Relaxed structures: CuZn2GaS4

In CuZn2GaS4, every Ga atom was replaced by Al or In. Each began in the structure of CuZn2GaS4, and the atoms and the lattice relaxed within its symmetry.

CuZn2AlS4 (I-42m), relaxed in r2SCAN (our DFT code):
{"group": "I-42m", "cell": {"a": 5.342, "c": 10.63}, "sites": [["Al", "2b", 0, 0, 0.5], ["Cu", "2a", 0, 0, 0], ["S", "8i", 0.2464, 0.2464, 0.6214], ["Zn", "4d", 0, 0.5, 0.25]]}

CuZn2AlS4 (I-42m), relaxed in PBEsol (our DFT code):
{"group": "I-42m", "cell": {"a": 5.305, "c": 10.593}, "sites": [["Al", "2b", 0, 0, 0.5], ["Cu", "2a", 0, 0, 0], ["S", "8i", 0.249, 0.249, 0.6214], ["Zn", "4d", 0, 0.5, 0.25]]}

CuZn2AlS4 (I-42m), relaxed in AM05 (VASP):
{"group": "I-42m", "cell": {"a": 5.321, "c": 10.616}, "sites": [["Al", "2b", 0, 0, 0.5], ["Cu", "2a", 0, 0, 0], ["S", "8i", 0.2485, 0.2485, 0.6213], ["Zn", "4d", 0, 0.5, 0.25]]}

CuZn2AlS4 (I-42m), relaxed in r2SCAN+D3(BJ) (our DFT code):
{"group": "I-42m", "cell": {"a": 5.314, "c": 10.579}, "sites": [["Al", "2b", 0, 0, 0.5], ["Cu", "2a", 0, 0, 0], ["S", "8i", 0.2467, 0.2467, 0.6214], ["Zn", "4d", 0, 0.5, 0.25]]}

CuZn2InS4 (I-42m), relaxed in r2SCAN (our DFT code):
{"group": "I-42m", "cell": {"a": 5.454, "c": 10.956}, "sites": [["Cu", "2a", 0, 0, 0], ["In", "2b", 0, 0, 0.5], ["S", "8i", 0.2362, 0.2362, 0.1286], ["Zn", "4d", 0, 0.5, 0.25]]}

CuZn2InS4 (I-42m), relaxed in AM05 (VASP):
{"group": "I-42m", "cell": {"a": 5.436, "c": 10.907}, "sites": [["Cu", "2a", 0, 0, 0], ["In", "2b", 0, 0, 0.5], ["S", "8i", 0.2348, 0.2348, 0.1283], ["Zn", "4d", 0, 0.5, 0.25]]}

CuZn2InS4 (I-42m), relaxed in r2SCAN+D3(BJ) (our DFT code):
{"group": "I-42m", "cell": {"a": 5.425, "c": 10.901}, "sites": [["Cu", "2a", 0, 0, 0], ["In", "2b", 0, 0, 0.5], ["S", "8i", 0.2358, 0.2358, 0.1287], ["Zn", "4d", 0, 0.5, 0.25]]}

CuZn2InS4 (I-42m), relaxed in TM (VASP):
{"group": "I-42m", "cell": {"a": 5.426, "c": 10.93}, "sites": [["Cu", "2a", 0, 0, 0], ["In", "2b", 0, 0, 0.5], ["S", "8i", 0.2354, 0.2354, 0.1288], ["Zn", "4d", 0, 0.5, 0.25]]}

CuZn2InS4 (I-42m), held on the lattice of CuZn2GaS4, relaxed in r2SCAN (our DFT code):
{"group": "I-42m", "cell": {"a": 5.357, "c": 10.633}, "sites": [["Cu", "2a", 0, 0, 0], ["In", "2b", 0, 0, 0.5], ["S", "8i", 0.2347, 0.2347, 0.129], ["Zn", "4d", 0, 0.5, 0.25]]}

CuZn2InS4 (I-42m), held on the lattice of CuZn2GaS4, relaxed in PBEsol (our DFT code):
{"group": "I-42m", "cell": {"a": 5.32, "c": 10.589}, "sites": [["Cu", "2a", 0, 0, 0], ["In", "2b", 0, 0, 0.5], ["S", "8i", 0.233, 0.233, 0.1289], ["Zn", "4d", 0, 0.5, 0.25]]}

CuZn2InS4 (I-42m), held on the lattice of CuZn2GaS4, relaxed in AM05 (VASP):
{"group": "I-42m", "cell": {"a": 5.335, "c": 10.614}, "sites": [["Cu", "2a", 0, 0, 0], ["In", "2b", 0, 0, 0.5], ["S", "8i", 0.2336, 0.2336, 0.1287], ["Zn", "4d", 0, 0.5, 0.25]]}

CuZn2InS4 (I-42m), held on the lattice of CuZn2GaS4, relaxed in r2SCAN+D3(BJ) (our DFT code):
{"group": "I-42m", "cell": {"a": 5.329, "c": 10.58}, "sites": [["Cu", "2a", 0, 0, 0], ["In", "2b", 0, 0, 0.5], ["S", "8i", 0.2344, 0.2344, 0.129], ["Zn", "4d", 0, 0.5, 0.25]]}

CuZn2InS4 (I-42m), held on the lattice of CuZn2GaS4, relaxed in TM (VASP):
{"group": "I-42m", "cell": {"a": 5.347, "c": 10.6}, "sites": [["Cu", "2a", 0, 0, 0], ["In", "2b", 0, 0, 0.5], ["S", "8i", 0.2342, 0.2342, 0.1292], ["Zn", "4d", 0, 0.5, 0.25]]}
